Relaxed structures: Ge7C

In Ge7C, every Ge atom was replaced by Si or Sn. Each began in the structure of Ge7C, and the atoms and the lattice relaxed within its symmetry.

Ge7C (Pm), relaxed in optB88-vdW (VASP):
{"group": "Pm", "cell": {"a": 6.412, "b": 3.877, "c": 6.759, "beta": 90.27}, "sites": [["C", "1b", 0.44, 0.5, 0.664], ["Ge", "1a", 0.045, 0, 0.1627], ["Ge", "1a", 0.4316, 0, 0.1673], ["Ge", "1a", 0.5451, 0, 0.7972], ["Ge", "1a", 0.9432, 0, 0.8159], ["Ge", "1b", 0.1187, 0.5, 0.6669], ["Ge", "1b", 0.545, 0.5, 0.3764], ["Ge", "1b", 0.9315, 0.5, 0.3495]]}

Ge7C (Pm), relaxed in HSE12s (our DFT code):
{"group": "Pm", "cell": {"a": 6.277, "b": 3.793, "c": 6.627, "beta": 90.29}, "sites": [["C", "1b", 0.4397, 0.5, 0.6648], ["Ge", "1a", 0.0453, 0, 0.1617], ["Ge", "1a", 0.4315, 0, 0.1687], ["Ge", "1a", 0.5453, 0, 0.7994], ["Ge", "1a", 0.9435, 0, 0.8159], ["Ge", "1b", 0.1176, 0.5, 0.6651], ["Ge", "1b", 0.5453, 0.5, 0.3766], ["Ge", "1b", 0.9317, 0.5, 0.3479]]}

Ge7C (Pm), relaxed in LDA (CP2K):
{"group": "Pm", "cell": {"a": 6.191, "b": 3.74, "c": 6.522, "beta": 90.28}, "sites": [["C", "1b", 0.4393, 0.5, 0.6643], ["Ge", "1a", 0.0457, 0, 0.1626], ["Ge", "1a", 0.432, 0, 0.1681], ["Ge", "1a", 0.5457, 0, 0.7986], ["Ge", "1a", 0.943, 0, 0.8165], ["Ge", "1b", 0.1166, 0.5, 0.6663], ["Ge", "1b", 0.546, 0.5, 0.3753], ["Ge", "1b", 0.9318, 0.5, 0.3483]]}

Si7C (Pm), relaxed in optB88-vdW (VASP):
{"group": "Pm", "cell": {"a": 6.065, "b": 3.646, "c": 6.37, "beta": 90.36}, "sites": [["C", "1b", 0.4391, 0.5, 0.6657], ["Si", "1a", 0.0469, 0, 0.1621], ["Si", "1a", 0.4326, 0, 0.168], ["Si", "1a", 0.5456, 0, 0.7996], ["Si", "1a", 0.942, 0, 0.8157], ["Si", "1b", 0.1169, 0.5, 0.6656], ["Si", "1b", 0.5456, 0.5, 0.3757], ["Si", "1b", 0.9312, 0.5, 0.3476]]}

Si7C (Pm), relaxed in HSE12s (our DFT code):
{"group": "Pm", "cell": {"a": 6.018, "b": 3.612, "c": 6.32, "beta": 90.43}, "sites": [["C", "1b", 0.4398, 0.5, 0.6667], ["Si", "1a", 0.0464, 0, 0.1618], ["Si", "1a", 0.4328, 0, 0.1679], ["Si", "1a", 0.5448, 0, 0.7989], ["Si", "1a", 0.9418, 0, 0.8147], ["Si", "1b", 0.1185, 0.5, 0.6654], ["Si", "1b", 0.5448, 0.5, 0.377], ["Si", "1b", 0.9312, 0.5, 0.3477]]}

Si7C (Pm), relaxed in LDA (CP2K):
{"group": "Pm", "cell": {"a": 5.975, "b": 3.578, "c": 6.269, "beta": 90.44}, "sites": [["C", "1b", 0.4402, 0.5, 0.6673], ["Si", "1a", 0.047, 0, 0.1611], ["Si", "1a", 0.4335, 0, 0.1669], ["Si", "1a", 0.5441, 0, 0.7979], ["Si", "1a", 0.9402, 0, 0.8143], ["Si", "1b", 0.1191, 0.5, 0.6661], ["Si", "1b", 0.5451, 0.5, 0.3776], ["Si", "1b", 0.9308, 0.5, 0.3489]]}

Sn7C (Pm), relaxed in optB88-vdW (VASP):
{"group": "Pm", "cell": {"a": 7.302, "b": 4.379, "c": 7.643, "beta": 90.21}, "sites": [["C", "1b", 0.4454, 0.5, 0.6663], ["Sn", "1a", 0.0451, 0, 0.1627], ["Sn", "1a", 0.4344, 0, 0.1595], ["Sn", "1a", 0.5339, 0, 0.7792], ["Sn", "1a", 0.9362, 0, 0.8101], ["Sn", "1b", 0.1382, 0.5, 0.6748], ["Sn", "1b", 0.5386, 0.5, 0.385], ["Sn", "1b", 0.9283, 0.5, 0.3623]]}

Sn7C (Pm), relaxed in HSE12s (our DFT code):
{"group": "Pm", "cell": {"a": 7.177, "b": 4.305, "c": 7.589, "beta": 90.37}, "sites": [["C", "1b", 0.444, 0.5, 0.6658], ["Sn", "1a", 0.0423, 0, 0.1608], ["Sn", "1a", 0.4325, 0, 0.1623], ["Sn", "1a", 0.5365, 0, 0.7838], ["Sn", "1a", 0.9397, 0, 0.8108], ["Sn", "1b", 0.1361, 0.5, 0.6698], ["Sn", "1b", 0.5396, 0.5, 0.3878], ["Sn", "1b", 0.9293, 0.5, 0.3589]]}

Sn7C (Pm), relaxed in HSE06 (our DFT code):
{"group": "Pm", "cell": {"a": 7.184, "b": 4.307, "c": 7.6, "beta": 90.39}, "sites": [["C", "1b", 0.4442, 0.5, 0.6658], ["Sn", "1a", 0.0422, 0, 0.1606], ["Sn", "1a", 0.4324, 0, 0.1623], ["Sn", "1a", 0.5366, 0, 0.7841], ["Sn", "1a", 0.9397, 0, 0.8108], ["Sn", "1b", 0.136, 0.5, 0.6698], ["Sn", "1b", 0.5396, 0.5, 0.3876], ["Sn", "1b", 0.9293, 0.5, 0.359]]}

Sn7C (Pm), relaxed in LDA (CP2K):
{"group": "Pm", "cell": {"a": 7.045, "b": 4.239, "c": 7.419, "beta": 90.37}, "sites": [["C", "1b", 0.4431, 0.5, 0.6654], ["Sn", "1a", 0.044, 0, 0.1621], ["Sn", "1a", 0.4336, 0, 0.1624], ["Sn", "1a", 0.5369, 0, 0.7838], ["Sn", "1a", 0.9388, 0, 0.8116], ["Sn", "1b", 0.1335, 0.5, 0.6714], ["Sn", "1b", 0.5406, 0.5, 0.3852], ["Sn", "1b", 0.9295, 0.5, 0.3581]]}

Si7C (Pm), held on the lattice of Ge7C, relaxed in optB88-vdW (VASP):
{"group": "Pm", "cell": {"a": 6.412, "b": 3.877, "c": 6.759, "beta": 90.27}, "sites": [["C", "1b", 0.4339, 0.5, 0.6558], ["Si", "1a", 0.0468, 0, 0.1659], ["Si", "1a", 0.4286, 0, 0.175], ["Si", "1a", 0.5476, 0, 0.7999], ["Si", "1a", 0.9521, 0, 0.8195], ["Si", "1b", 0.1146, 0.5, 0.6626], ["Si", "1b", 0.5445, 0.5, 0.3753], ["Si", "1b", 0.9319, 0.5, 0.346]]}

Si7C (Pm), held on the lattice of Ge7C, relaxed in HSE12s (our DFT code):
{"group": "Pm", "cell": {"a": 6.277, "b": 3.792, "c": 6.627, "beta": 90.29}, "sites": [["C", "1b", 0.4359, 0.5, 0.6593], ["Si", "1a", 0.0464, 0, 0.1649], ["Si", "1a", 0.4298, 0, 0.173], ["Si", "1a", 0.5467, 0, 0.7994], ["Si", "1a", 0.9492, 0, 0.8182], ["Si", "1b", 0.1157, 0.5, 0.6633], ["Si", "1b", 0.5443, 0.5, 0.3757], ["Si", "1b", 0.932, 0.5, 0.3462]]}

Si7C (Pm), held on the lattice of Ge7C, relaxed in HSE06 (our DFT code):
{"group": "Pm", "cell": {"a": 6.286, "b": 3.798, "c": 6.638, "beta": 90.3}, "sites": [["C", "1b", 0.4359, 0.5, 0.6594], ["Si", "1a", 0.0465, 0, 0.1649], ["Si", "1a", 0.4299, 0, 0.1729], ["Si", "1a", 0.5467, 0, 0.7995], ["Si", "1a", 0.9492, 0, 0.8183], ["Si", "1b", 0.1154, 0.5, 0.6633], ["Si", "1b", 0.5444, 0.5, 0.3755], ["Si", "1b", 0.9321, 0.5, 0.3461]]}

Si7C (Pm), held on the lattice of Ge7C, relaxed in LDA (CP2K):
{"group": "Pm", "cell": {"a": 6.191, "b": 3.739, "c": 6.522, "beta": 90.28}, "sites": [["C", "1b", 0.4367, 0.5, 0.6608], ["Si", "1a", 0.0466, 0, 0.1642], ["Si", "1a", 0.431, 0, 0.1713], ["Si", "1a", 0.5457, 0, 0.7981], ["Si", "1a", 0.9469, 0, 0.8174], ["Si", "1b", 0.1167, 0.5, 0.6643], ["Si", "1b", 0.5448, 0.5, 0.3764], ["Si", "1b", 0.9317, 0.5, 0.3474]]}
